Relaxed structures: CdI2

In a sheet of CdI2, every Cd atom was replaced by Mg, Co or Zn. Each began in the structure of CdI2, and the atoms and the in-plane lattice relaxed within its symmetry.

A sheet of CdI2, relaxed in LDA (GPAW):
3
Lattice="4.1547 0 0 -2.0774 3.5981 0 0 0 16.3563" pbc="T T F"
I 0 2.399 6.485
Cd 0 0 8.178
I 2.077 1.199 9.871

A sheet of MgI2, relaxed in r2SCAN (VASP):
3
Lattice="4.1809 0 0 -2.0904 3.6208 0 0 0 16.1427" pbc="T T F"
I 0 2.414 6.407
Mg 0 0 8.071
I 2.09 1.207 9.735

A sheet of CoI2, spin-polarized, relaxed in r2SCAN (VASP):
3
Lattice="4.041 0 0 -2.0205 3.4996 0 0 0 16.1714" pbc="T T F"
I 0 2.333 6.539
Co 0 0 8.086
I 2.021 1.167 9.632

A sheet of CoI2, spin-polarized, relaxed in LDA (GPAW) (doubtful):
3
Lattice="3.755 0 0 -1.8775 3.2519 0 0 0 16.1714" pbc="T T F"
I 0 2.168 6.67
Co 0 0 8.086
I 1.877 1.084 9.501

A sheet of ZnI2, relaxed in r2SCAN (VASP):
3
Lattice="4.0661 0 0 -2.033 3.5213 0 0 0 16.1656" pbc="T T F"
I 0 2.348 6.464
Zn 0 0 8.083
I 2.033 1.174 9.702

A sheet of ZnI2, relaxed in LDA (GPAW):
3
Lattice="3.9478 0 0 -1.9739 3.4189 0 0 0 16.1656" pbc="T T F"
I 0 2.279 6.486
Zn 0 0 8.083
I 1.974 1.14 9.68

A sheet of CoI2, held on the lattice of CdI2, spin-polarized, relaxed in r2SCAN (VASP):
3
Lattice="4.2868 0 0 -2.1434 3.7125 0 0 0 16.3563" pbc="T T F"
I 0 2.475 6.711
Co 0 0 8.178
I 2.143 1.237 9.645

A sheet of CoI2, held on the lattice of CdI2, spin-polarized, relaxed in PBEsol (Quantum ESPRESSO):
3
Lattice="4.2245 0 0 -2.1123 3.6586 0 0 0 16.3563" pbc="T T F"
I 0 2.439 6.775
Co 0 0 8.178
I 2.112 1.22 9.581

A sheet of CoI2, held on the lattice of CdI2, spin-polarized, relaxed in LDA (GPAW) (doubtful):
3
Lattice="4.1549 0 0 -2.0774 3.5982 0 0 0 16.3563" pbc="T T F"
I 0 2.399 6.893
Co 0 0 8.178
I 2.077 1.199 9.463
